GaScB2N4 (I-4m2)

This crystal was derived from YScAl2N4 (I-4m2; itself made from ScN by substitution) by replacing Y by Ga, then replacing Al by B.

How was it computed?
VASP relaxed the cell in HSE06, with PBE PAW potentials (B, N, Sc_sv, Ga_d), a 520 eV cutoff, Gaussian smearing of 0.1 eV, 25% exact exchange screened at 0.2 1/Å, and energies, forces and stresses corrected to twice the k-points along each axis by r2SCAN's change. A copy was also relaxed with r2SCAN (VASP).

Computing times, on virtual CPUs of a shared Intel Xeon server
Method | k-points | One run
HSE06 (VASP) | 4×4×4 | 8.3 min on 16 CPUs
r2SCAN (VASP) | 12×12×12 | 6.6 min on 2 CPUs
TPSS (VASP) | 12×12×12 | 3.1 min on 4 CPUs
r2SCANh (VASP) | 4×4×4 | 12 min on 16 CPUs
RPA@r2SCAN (VASP) | n/a | 44 min on 8 CPUs
One run is the wall time to compute the 8-atom cell from scratch, at fixed geometry with those k-points, plus any analysis of its bands, orbitals and charges, which differs between methods. Semilocal runs correct the energies, forces and stresses of HSE06 (VASP) and r2SCANh (VASP) for a coarse k-mesh, and a single run's time leaves them out. The RPA's time for a cell covers about twenty starts of its program, on the primitive cell and several k-meshes, which count as one run.

The cell's proportions changed by 42% as it relaxed. A machine-learned potential finds that this structure, once disturbed, distorts and gains at least 592 meV per atom. The HSE06 k-mesh is coarse, which can put its gap about 0.05 eV off.

Where are the atoms?
The crystal is tetragonal (I-4m2). Its primitive cell in extended XYZ format, in Å:
8
Lattice="-2.5267 2.5267 3.2547 2.5267 -2.5267 3.2547 2.5267 2.5267 -3.2547" pbc="T T T"
N 0 0 1.928
N 0 2.527 3.006
N 0 0 4.582
N 0 2.527 0.249
B 0 2.527 1.627
B 0 0 3.255
Sc 0 0 0
Ga 2.527 0 1.627

What is known of its stability?
At 0 K, PBEsol in the program VASP finds it unstable, with imaginary vibration at the zone centre (down to 463i cm⁻¹). The RPA's numerical error is about 5 meV per atom in a crystal with a clear gap and 15 in one without, or at times three times that, so it doesn't resolve smaller differences. In RPA@r2SCAN (VASP), at the HSE06 geometry, this crystal's formation energy from the elements is −0.308 eV/atom.

What does the calculation predict?
Property | Method and value
Band gap (eV) | HSE06 gives 1.92, r2SCAN gives 0.98
Formation energy (eV/atom) | HSE06 gives −0.322, r2SCAN gives −0.423
Volume per atom (Å³) | HSE06 gives 10.39, r2SCAN gives 10.39
Harmonic-mean electron mass (m_e) | r2SCAN gives 0.340

In HSE06 the valence edge is mainly N p; the conduction edge is mainly Ga s and N s. LDA in the program GPAW disagrees on the volume per atom, giving 8.92 Å³. Local-orbital optB88-vdW in the program SIESTA disagrees on the formation energy, giving −0.622 eV/atom.